Relaxed structures: Hg2SeTe

One point defect at a time was put into Hg2SeTe: Te-on-Se antisite (site 2 of 2); Se-on-Hg antisite (next to 4 Te); Se interstitial. The perfect cell has 32 atoms. Its lattice was held, and the atoms relaxed.

A neutral Te-on-Se antisite (site 2 of 2) in Hg2SeTe (R3m), 32-atom cell, relaxed in r2SCAN:
32
Lattice="-4.514 7.8185 0 -4.514 -7.8185 0 4.514 -2.6062 14.7201" pbc="T T T"
Hg -2.257 -3.892 0
Te -4.549 -2.625 1.001
Te -6.771 1.301 1.011
Te -2.256 1.34 1.002
Te -4.481 5.193 1.001
Hg -2.259 -6.514 3.833
Hg -4.608 -2.658 3.838
Hg -2.257 1.408 3.84
Hg -4.421 5.158 3.839
Se -4.505 -5.217 4.694
Se -6.772 -1.291 4.694
Te -2.257 -1.305 4.656
Se -4.524 2.599 4.693
Hg -2.254 -9.115 7.388
Hg -0.009 -5.214 7.386
Hg 0.008 2.6 7.387
Hg -2.257 -1.302 7.455
Se -2.257 3.908 8.144
Se -2.258 -3.919 8.19
Se -4.522 0.006 8.19
Se 0.01 0.004 8.188
Hg -2.261 3.909 10.801
Hg -2.255 -3.881 10.855
Hg -4.486 -0.018 10.854
Hg -0.026 -0.009 10.851
Te -2.255 -6.517 11.806
Te -4.527 -2.616 11.888
Te 0.012 -2.608 11.889
Te -2.258 1.318 11.892
Hg -2.259 -6.518 14.579
Hg 0.019 -2.615 14.717
Hg 4.499 -2.616 14.714

A neutral Se-on-Hg antisite (next to 4 Te) in Hg2SeTe (R3m), 32-atom cell, relaxed in r2SCAN:
32
Lattice="-4.514 7.8185 0 -4.514 -7.8185 0 4.514 -2.6062 14.7201" pbc="T T T"
Hg -2.202 3.845 0.152
Te -4.447 5.377 0.957
Te -4.433 -2.558 1.205
Te -6.332 1.291 1.224
Te -1.821 1.261 1.25
Hg -3.382 2.017 3.26
Hg -0.077 -2.019 3.906
Hg -2.716 -6.537 3.982
Hg -3.892 -2.892 4.164
Se -6.705 -1.24 4.645
Se -4.841 -5.187 4.736
Se -2.348 -0.944 4.723
Se -5.042 3.034 4.82
Hg 1.961 -1.284 7.261
Hg -4.237 2.401 7.335
Hg -4.402 -5.245 7.391
Hg -2.317 -1.386 7.391
Se -2.167 -3.963 8.142
Se -4.601 -0.084 8.143
Se -2.238 3.93 8.164
Se -0.088 0.013 8.322
Hg -2.765 -4.051 10.693
Hg 1.835 -4.038 10.784
Hg -4.372 -0.095 10.803
Hg 0.331 -0.189 11.017
Te -4.826 -2.68 11.852
Te -2.136 1.208 11.853
Te -2.097 -6.485 11.984
Te -0.281 -2.715 11.993
Se -3.578 -2.872 14.49
Hg 1.878 -6.77 14.598
Hg 0.644 -2.682 14.631

A neutral Se interstitial in Hg2SeTe (R3m), 32-atom cell, relaxed in r2SCAN:
33
Lattice="-4.514 7.8185 0 -4.514 -7.8185 0 4.514 -2.6062 14.7201" pbc="T T T"
Te -4.694 -2.79 0.892
Te -2.447 1.152 1.043
Te -4.233 5.565 1.063
Hg -2.123 -3.607 1.232
Te -5.927 1.592 1.964
Hg -4.686 -1.839 3.499
Hg -3.971 4.762 3.707
Hg -3.231 -6.994 3.99
Hg -2.509 1.229 4.473
Se -4.84 -5.107 4.606
Se -2.311 -1.376 4.586
Se -4.764 2.539 4.757
Se -6.834 -1.392 4.966
Hg -2.9 -1.584 7.155
Hg 0.164 2.26 7.181
Hg -0.198 -4.542 7.379
Se -2.245 4.019 7.801
Hg 2.178 -1.002 7.899
Se -0.265 -0.135 8.157
Se -4.559 0.189 8.187
Se -2.533 -3.942 8.307
Hg -2.266 3.053 10.149
Hg -4.299 -0.241 10.848
Hg -0.086 -0.009 10.911
Hg -2.386 -3.739 11.342
Te 0.195 -2.802 11.366
Te -2.217 -6.57 11.733
Te -4.914 -2.804 11.676
Te -2.288 1.222 12.102
Hg 0.486 -3.121 14.086
Se -2.114 -1.631 14.286
Hg 1.706 0.957 14.409
Hg -0.14 -9.801 14.468

A neutral Se interstitial in Hg2SeTe (R3m), 32-atom cell, relaxed in PBEsol:
33
Lattice="-4.4721 7.7459 0 -4.4721 -7.7459 0 4.4721 -2.582 14.6008" pbc="T T T"
Te -4.685 -2.806 0.97
Te -2.464 1.043 0.958
Hg -2.074 -3.488 1.092
Te -4.107 5.497 1.112
Te -5.806 1.684 1.91
Hg -4.609 -2.155 3.692
Hg -2.409 1.291 3.912
Hg -4.322 4.992 3.898
Hg -3.041 -6.747 3.97
Se -4.78 -4.976 4.585
Se -2.242 -1.311 4.558
Se -4.656 2.512 4.614
Se -6.808 -1.313 4.92
Hg -2.391 -1.403 7.207
Hg 0.006 2.481 7.218
Hg -0.206 -5.178 7.309
Hg 2.15 -1.197 7.695
Se -2.329 3.846 7.787
Se -2.375 -3.905 8.139
Se -0.181 -0.016 8.127
Se -4.494 0.019 8.173
Hg -2.281 3.149 10.241
Hg -0.161 0.037 10.836
Hg -2.33 -3.688 10.93
Hg -4.384 -0.088 10.875
Te 0.2 -2.713 11.303
Te -4.81 -2.743 11.54
Te -2.268 -6.446 11.657
Te -2.29 1.228 12.127
Hg 0.101 -3.133 14.017
Se -2.145 -1.496 14.115
Hg -0.143 -10.064 14.347
Hg 1.838 0.939 14.361
